Relaxed structures: H2O

The amount of N in H2O was varied, by putting it in place of one O atom in cells of 48 and 12 atoms. In each cell the atoms and the lattice relaxed.

N substituting for O in H2O (I41/amd), 6.25% N, spin-polarized, relaxed in PBE+D3(BJ) (VASP):
{"group": "Fmm2", "cell": {"a": 9.382, "b": 9.45, "c": 13.392}, "sites": [["H", "8c", 0, 0.0839, 0.662], ["H", "8c", 0, 0.0839, 0.162], ["H", "8c", 0, 0.0907, 0.4356], ["H", "8c", 0, 0.1692, 0.9678], ["H", "8d", 0.0842, 0, 0.8351], ["H", "8d", 0.0902, 0, 0.3443], ["H", "8d", 0.1594, 0, 0.0361], ["H", "8d", 0.1727, 0, 0.5423], ["H", "16e", 0.0845, 0.2492, 0.7899], ["H", "16e", 0.1652, 0.2474, 0.5856], ["H", "16e", 0.2464, 0.1668, 0.9158], ["H", "16e", 0.2491, 0.0838, 0.2114], ["N", "4a", 0, 0, 0.3896], ["O", "4a", 0, 0, 0.1175], ["O", "4a", 0, 0, 0.618], ["O", "4a", 0, 0, 0.8795], ["O", "8b", 0.25, 0.25, 0.1306], ["O", "8b", 0.25, 0.25, 0.3707], ["O", "8c", 0, 0.2443, 0.2457], ["O", "8c", 0, 0.2447, 0.5098], ["O", "8d", 0.2468, 0, 0.9943], ["O", "8d", 0.2494, 0, 0.756]]}

N substituting for O in H2O (I41/amd), 25% N, spin-polarized, relaxed in PBE+D3(BJ) (VASP) (doubtful):
12
Lattice="-3.2317 0 3.2317 -3.4619 0 -3.4619 0.1151 -3.5642 3.3468" pbc="T T T"
H -2.794 -1.252 -0.667
O -3.347 -1.858 -0.115
H -3.899 -1.252 0.437
H -1.049 -0.529 1.049
H -2.178 -2.998 1.053
O -4.963 -3.509 1.501
O -4.963 -0.021 1.501
H -1.053 -2.998 2.178
H -2.183 -0.529 2.183
H -3.813 -2.359 2.65
N -3.232 -1.722 3.232
H -2.65 -2.359 3.813
